Relaxed structures: NaIn2GaI4

A uniaxial stress strained NaIn2GaI4 along [001]. Positive strain is tensile. Indices refer to the conventional cell of the ordered crystal (P2/m). The atoms and the rest of the lattice relaxed, so that the only stress is the imposed one.

NaIn2GaI4 (P2/m), relaxed in TM (VASP):
{"group": "P2/m", "cell": {"a": 8.009, "b": 4.636, "c": 8.352, "beta": 108.63}, "sites": [["Ga", "1e", 0.5, 0.5, 0], ["I", "2m", 0.2531, 0, 0.7714], ["I", "2n", 0.2383, 0.5, 0.226], ["In", "1f", 0, 0.5, 0.5], ["In", "1g", 0.5, 0, 0.5], ["Na", "1a", 0, 0, 0]]}

NaIn2GaI4 (P2/m), relaxed in rev-vdW-DF2 (CP2K):
{"group": "P2/m", "cell": {"a": 8.231, "b": 4.738, "c": 8.368, "beta": 109.03}, "sites": [["Ga", "1e", 0.5, 0.5, 0], ["I", "2m", 0.2518, 0, 0.7697], ["I", "2n", 0.2379, 0.5, 0.2271], ["In", "1f", 0, 0.5, 0.5], ["In", "1g", 0.5, 0, 0.5], ["Na", "1a", 0, 0, 0]]}

NaIn2GaI4 (P2/m), -1.5% uniaxial strain along [001], relaxed in r2SCAN (our DFT code):
{"group": "P2/m", "cell": {"a": 8.268, "b": 4.754, "c": 8.292, "beta": 109.03}, "sites": [["Ga", "1f", 0, 0.5, 0.5], ["I", "2m", 0.2305, 0, 0.7474], ["I", "2n", 0.228, 0.5, 0.2388], ["In", "1e", 0.5, 0.5, 0], ["In", "1g", 0.5, 0, 0.5], ["Na", "1a", 0, 0, 0]]}

NaIn2GaI4 (P2/m), -1.5% uniaxial strain along [001], relaxed in PBEsol (our DFT code):
{"group": "P2/m", "cell": {"a": 8.076, "b": 4.667, "c": 8.134, "beta": 109.2}, "sites": [["Ga", "1f", 0, 0.5, 0.5], ["I", "2m", 0.2309, 0, 0.7451], ["I", "2n", 0.2297, 0.5, 0.2418], ["In", "1e", 0.5, 0.5, 0], ["In", "1g", 0.5, 0, 0.5], ["Na", "1a", 0, 0, 0]]}

NaIn2GaI4 (P2/m), -1.5% uniaxial strain along [001], relaxed in TM (VASP) (doubtful: the differences between the cells may be largely numerical noise or rounding):
{"group": "P2/m", "cell": {"a": 8.067, "b": 4.671, "c": 8.225, "beta": 108.93}, "sites": [["Ga", "1e", 0.5, 0.5, 0], ["I", "2m", 0.2529, 0, 0.7715], ["I", "2n", 0.2382, 0.5, 0.2262], ["In", "1f", 0, 0.5, 0.5], ["In", "1g", 0.5, 0, 0.5], ["Na", "1a", 0, 0, 0]]}

NaIn2GaI4 (P2/m), -1.5% uniaxial strain along [001], relaxed in rev-vdW-DF2 (CP2K):
{"group": "P2/m", "cell": {"a": 8.242, "b": 4.757, "c": 8.302, "beta": 109.13}, "sites": [["Ga", "1f", 0, 0.5, 0.5], ["I", "2m", 0.2301, 0, 0.7482], ["I", "2n", 0.2271, 0.5, 0.2379], ["In", "1e", 0.5, 0.5, 0], ["In", "1g", 0.5, 0, 0.5], ["Na", "1a", 0, 0, 0]]}

NaIn2GaI4 (P2/m), -0.75% uniaxial strain along [001], relaxed in r2SCAN (our DFT code):
{"group": "P2/m", "cell": {"a": 8.258, "b": 4.744, "c": 8.331, "beta": 108.99}, "sites": [["Ga", "1e", 0.5, 0.5, 0], ["I", "2m", 0.2526, 0, 0.7695], ["I", "2n", 0.2388, 0.5, 0.2279], ["In", "1f", 0, 0.5, 0.5], ["In", "1g", 0.5, 0, 0.5], ["Na", "1a", 0, 0, 0]]}

NaIn2GaI4 (P2/m), -0.75% uniaxial strain along [001], relaxed in PBEsol (our DFT code):
{"group": "P2/m", "cell": {"a": 8.098, "b": 4.657, "c": 8.137, "beta": 109.15}, "sites": [["Ga", "1e", 0.5, 0.5, 0], ["I", "2m", 0.2549, 0, 0.769], ["I", "2n", 0.2418, 0.5, 0.2297], ["In", "1f", 0, 0.5, 0.5], ["In", "1g", 0.5, 0, 0.5], ["Na", "1a", 0, 0, 0]]}

NaIn2GaI4 (P2/m), -0.75% uniaxial strain along [001], relaxed in TM (VASP) (doubtful: the differences between the cells may be largely numerical noise or rounding):
{"group": "P2/m", "cell": {"a": 8.032, "b": 4.658, "c": 8.288, "beta": 108.9}, "sites": [["Ga", "1e", 0.5, 0.5, 0], ["I", "2m", 0.253, 0, 0.7715], ["I", "2n", 0.2382, 0.5, 0.2261], ["In", "1f", 0, 0.5, 0.5], ["In", "1g", 0.5, 0, 0.5], ["Na", "1a", 0, 0, 0]]}

NaIn2GaI4 (P2/m), -0.75% uniaxial strain along [001], relaxed in rev-vdW-DF2 (CP2K):
{"group": "P2/m", "cell": {"a": 8.266, "b": 4.747, "c": 8.305, "beta": 109.07}, "sites": [["Ga", "1e", 0.5, 0.5, 0], ["I", "2m", 0.2518, 0, 0.7698], ["I", "2n", 0.2379, 0.5, 0.2271], ["In", "1f", 0, 0.5, 0.5], ["In", "1g", 0.5, 0, 0.5], ["Na", "1a", 0, 0, 0]]}

NaIn2GaI4 (P2/m), +0.75% uniaxial strain along [001], relaxed in r2SCAN (our DFT code):
{"group": "P2/m", "cell": {"a": 8.19, "b": 4.726, "c": 8.457, "beta": 108.95}, "sites": [["Ga", "1e", 0.5, 0.5, 0], ["I", "2m", 0.2526, 0, 0.7694], ["I", "2n", 0.2389, 0.5, 0.2279], ["In", "1f", 0, 0.5, 0.5], ["In", "1g", 0.5, 0, 0.5], ["Na", "1a", 0, 0, 0]]}

NaIn2GaI4 (P2/m), +0.75% uniaxial strain along [001], relaxed in PBEsol (our DFT code):
{"group": "P2/m", "cell": {"a": 8.026, "b": 4.64, "c": 8.26, "beta": 109.07}, "sites": [["Ga", "1e", 0.5, 0.5, 0], ["I", "2m", 0.255, 0, 0.7688], ["I", "2n", 0.2418, 0.5, 0.2298], ["In", "1f", 0, 0.5, 0.5], ["In", "1g", 0.5, 0, 0.5], ["Na", "1a", 0, 0, 0]]}

NaIn2GaI4 (P2/m), +0.75% uniaxial strain along [001], relaxed in TM (VASP) (doubtful: the differences between the cells may be largely numerical noise or rounding):
{"group": "P2/m", "cell": {"a": 7.973, "b": 4.625, "c": 8.414, "beta": 108.53}, "sites": [["Ga", "1e", 0.5, 0.5, 0], ["I", "2m", 0.2532, 0, 0.7714], ["I", "2n", 0.2383, 0.5, 0.226], ["In", "1f", 0, 0.5, 0.5], ["In", "1g", 0.5, 0, 0.5], ["Na", "1a", 0, 0, 0]]}

NaIn2GaI4 (P2/m), +0.75% uniaxial strain along [001], relaxed in rev-vdW-DF2 (CP2K):
{"group": "P2/m", "cell": {"a": 8.195, "b": 4.729, "c": 8.431, "beta": 109.0}, "sites": [["Ga", "1e", 0.5, 0.5, 0], ["I", "2m", 0.2517, 0, 0.7696], ["I", "2n", 0.2379, 0.5, 0.2271], ["In", "1f", 0, 0.5, 0.5], ["In", "1g", 0.5, 0, 0.5], ["Na", "1a", 0, 0, 0]]}

NaIn2GaI4 (P2/m), +1.5% uniaxial strain along [001], relaxed in r2SCAN (our DFT code):
{"group": "P2/m", "cell": {"a": 8.157, "b": 4.718, "c": 8.52, "beta": 108.96}, "sites": [["Ga", "1e", 0.5, 0.5, 0], ["I", "2m", 0.2526, 0, 0.7693], ["I", "2n", 0.2389, 0.5, 0.2279], ["In", "1f", 0, 0.5, 0.5], ["In", "1g", 0.5, 0, 0.5], ["Na", "1a", 0, 0, 0]]}

NaIn2GaI4 (P2/m), +1.5% uniaxial strain along [001], relaxed in PBEsol (our DFT code):
{"group": "P2/m", "cell": {"a": 7.99, "b": 4.632, "c": 8.322, "beta": 109.04}, "sites": [["Ga", "1e", 0.5, 0.5, 0], ["I", "2m", 0.255, 0, 0.7687], ["I", "2n", 0.2419, 0.5, 0.2298], ["In", "1f", 0, 0.5, 0.5], ["In", "1g", 0.5, 0, 0.5], ["Na", "1a", 0, 0, 0]]}

NaIn2GaI4 (P2/m), +1.5% uniaxial strain along [001], relaxed in TM (VASP) (doubtful: the differences between the cells may be largely numerical noise or rounding):
{"group": "P2/m", "cell": {"a": 7.888, "b": 4.637, "c": 8.477, "beta": 108.77}, "sites": [["Ga", "1e", 0.5, 0.5, 0], ["I", "2m", 0.253, 0, 0.7715], ["I", "2n", 0.2387, 0.5, 0.226], ["In", "1f", 0, 0.5, 0.5], ["In", "1g", 0.5, 0, 0.5], ["Na", "1a", 0, 0, 0]]}

NaIn2GaI4 (P2/m), +1.5% uniaxial strain along [001], relaxed in rev-vdW-DF2 (CP2K):
{"group": "P2/m", "cell": {"a": 8.161, "b": 4.721, "c": 8.494, "beta": 108.99}, "sites": [["Ga", "1e", 0.5, 0.5, 0], ["I", "2m", 0.2517, 0, 0.7695], ["I", "2n", 0.238, 0.5, 0.2272], ["In", "1f", 0, 0.5, 0.5], ["In", "1g", 0.5, 0, 0.5], ["Na", "1a", 0, 0, 0]]}

NaIn2GaI4 (P2/m), +1.5% uniaxial strain along [001], other dimensions held, relaxed in r2SCAN (our DFT code):
{"group": "P2/m", "cell": {"a": 8.237, "b": 4.735, "c": 8.52, "beta": 109.23}, "sites": [["Ga", "1e", 0.5, 0.5, 0], ["I", "2m", 0.2529, 0, 0.769], ["I", "2n", 0.2389, 0.5, 0.2279], ["In", "1f", 0, 0.5, 0.5], ["In", "1g", 0.5, 0, 0.5], ["Na", "1a", 0, 0, 0]]}

NaIn2GaI4 (P2/m), +1.5% uniaxial strain along [001], other dimensions held, relaxed in PBEsol (our DFT code):
{"group": "P2/m", "cell": {"a": 8.075, "b": 4.648, "c": 8.322, "beta": 109.36}, "sites": [["Ga", "1e", 0.5, 0.5, 0], ["I", "2m", 0.2553, 0, 0.7683], ["I", "2n", 0.2419, 0.5, 0.2298], ["In", "1f", 0, 0.5, 0.5], ["In", "1g", 0.5, 0, 0.5], ["Na", "1a", 0, 0, 0]]}

NaIn2GaI4 (P2/m), +1.5% uniaxial strain along [001], other dimensions held, relaxed in TM (VASP):
{"group": "P2/m", "cell": {"a": 8.024, "b": 4.637, "c": 8.476, "beta": 108.92}, "sites": [["Ga", "1e", 0.5, 0.5, 0], ["I", "2m", 0.2531, 0, 0.7711], ["I", "2n", 0.2385, 0.5, 0.226], ["In", "1f", 0, 0.5, 0.5], ["In", "1g", 0.5, 0, 0.5], ["Na", "1a", 0, 0, 0]]}

NaIn2GaI4 (P2/m), +1.5% uniaxial strain along [001], other dimensions held, relaxed in rev-vdW-DF2 (CP2K):
{"group": "P2/m", "cell": {"a": 8.244, "b": 4.738, "c": 8.493, "beta": 109.3}, "sites": [["Ga", "1e", 0.5, 0.5, 0], ["I", "2m", 0.2519, 0, 0.7692], ["I", "2n", 0.238, 0.5, 0.2272], ["In", "1f", 0, 0.5, 0.5], ["In", "1g", 0.5, 0, 0.5], ["Na", "1a", 0, 0, 0]]}
